La2Ni8AlSi (Immm)

This crystal was built from LaNi4Si (Cmmm) by replacing 50% of the Si by Ge in an ordered pattern, then replacing Ge by Al.

The DFT code relaxed the cell in r2SCAN, with the DFT code's soft PAW datasets, plane waves to 500 eV, Gaussian smearing of 0.1 eV. A copy was also relaxed with PBEsol and the machine-learned potential SevenNet-0.

Computing times, on virtual CPUs of a shared AMD EPYC server
Method | k-points | One run
r2SCAN | 7×7×7 | 2.4 min on 1 CPU
PBEsol | 7×7×7 | 85 s on 1 CPU
SevenNet-0 | n/a | under 1 s on 1 CPU
PBEsol+DMFT (w2dynamics) | 8×8×8 | not given
One run is the wall time to compute the 12-atom cell from scratch, at fixed geometry with those k-points, plus any analysis of its bands, orbitals and charges, which differs between methods. DMFT's k-points and times are for primitive cells, which can have fewer atoms, and one run covers its bands and all the iterations of its loop.

The properties listed below are for a state with no moment on Ni. The density of states is a broadened average over interpolated bands, and can be 20% or more from the value at the Fermi level itself.

data_La2Ni8AlSi
_symmetry_space_group_name_H-M 'Immm'
_symmetry_Int_Tables_number 71
_cell_length_a 5.19
_cell_length_b 7.991
_cell_length_c 8.321
_cell_angle_alpha 90
_cell_angle_beta 90
_cell_angle_gamma 90
loop_
_atom_site_label
_atom_site_fract_x
_atom_site_fract_y
_atom_site_fract_z
Al1 0.5 0 0
Si1 0 0 0.5
Ni1 0.252 0 0.2564
Ni2 0 0.2481 0.3369
La1 0 0.2516 0

Formation energy (eV/atom): r2SCAN gives −0.460, PBEsol gives −0.505, SevenNet-0 gives −0.520
Volume per atom (Å³): r2SCAN gives 14.38, PBEsol gives 14.09, SevenNet-0 gives 14.69
Bulk modulus (GPa): PBEsol gives 146, SevenNet-0 gives 126
Density of states within 0.4 eV of E_F (states/eV per atom): r2SCAN gives 0.57, PBEsol gives 0.59
Shear modulus (GPa): PBEsol gives 59, SevenNet-0 gives 48
Debye temperature from elasticity (K): PBEsol gives 379, SevenNet-0 gives 342
Highest phonon at Γ (cm⁻¹): r2SCAN gives 361, PBEsol gives 366, SevenNet-0 gives 359

It has no band gap in r2SCAN. Dynamical mean-field theory (PBEsol+DMFT in w2dynamics; U = 8.5 eV and J = 0.93 eV on Ni d; no 4f states) describes the paramagnet at 600 K. Such results depend on U and J. The paramagnet is a Fermi liquid. It has a mass enhancement of 1.3 and no large unscreened d moment.

At 0 K, r2SCAN finds no imaginary vibration at the zone centre.